Tetragonal Ti4Rh2Pt2Cu3AgAl4 from first principles

This crystal was derived from Ti2RhPtCu2Al2 (P-4m2) by replacing 25% of the Cu by Ag in an ordered pattern.

r2SCAN: meta-GGA DFT (our DFT code), gave the structure
HSE06: hybrid DFT (our DFT code), relaxed for itself
HISS+SOC: hybrid DFT (our DFT code), at the r2SCAN geometry

Computing times, on virtual CPUs of a shared Intel Xeon server
Method | k-points | One run
r2SCAN (our DFT code) | 5×5×5 | 3 min on 1 CPU
r2SCAN (VASP) | 5×5×5 | not given
r2SCAN-L (VASP) | 5×5×5 | not given
r2SCAN+SOC (our DFT code) | 5×5×5 | 3.5 min on 2 CPUs
HISS+SOC (our DFT code) | 5×5×5 | 12 min on 16 CPUs
HSE06 (our DFT code) | 5×5×5 | 2.3 min on 8 CPUs
One run is the wall time to compute the 16-atom cell from scratch, at fixed geometry with those k-points, plus any analysis of its bands, orbitals and charges, which differs between methods.

HSE06 tends to make a metal's bands too wide and its moments too large, so a GGA is often nearer to measurement. HISS+SOC tends to make a metal's bands too wide and its moments too large, so a GGA is often nearer to measurement. HISS is a doubly range-separated hybrid on PBE, with exact exchange only at middle range. The density of states is a broadened average over interpolated bands, and can be 20% or more from the value at the Fermi level itself. The k-mesh alone can make changes of about 3% in the density of states, so its trend here is hardly resolved.

The crystal is tetragonal (I-42m). Its primitive cell in extended XYZ format, in Å:
16
Lattice="-4.3336 4.3336 0 -4.3336 -4.3336 0 4.3336 0 6.1315" pbc="T T T"
Al 0.044 2.167 4.595
Al -0.044 -2.167 4.595
Al -6.5 -0.044 1.537
Al -2.167 0.044 1.537
Ti -4.382 -2.167 1.537
Ti -4.285 2.167 1.537
Ti 2.167 0.048 4.595
Ti -2.167 -0.048 4.595
Ag -2.167 -2.167 0
Cu -2.167 2.167 0
Cu 0 0 3.066
Cu -4.334 0 3.066
Rh 0 0 0
Rh -4.334 0 0
Pt -2.167 -2.167 3.04
Pt -2.167 2.167 3.091

At 0 K, the machine-learned potential PET-OMat-S finds no imaginary vibration in a supercell of 64 atoms. Its r2SCAN energy of mixing from Ti2RhPtCu2Al2 and Ti2RhPtAg2Al2 in the P-4m2 structure is +7 meV/atom.

Property | r2SCAN | HSE06 | HISS+SOC
Formation energy (eV/atom) | −0.679 | −0.736 | n/a
Volume per atom (Å³) | 14.39 | 14.38 | n/a
Density of states within 0.4 eV of E_F (states/eV per atom) | 0.54 | 0.44 | 0.40

It has no band gap in r2SCAN. It has none in HISS+SOC or HSE06 either.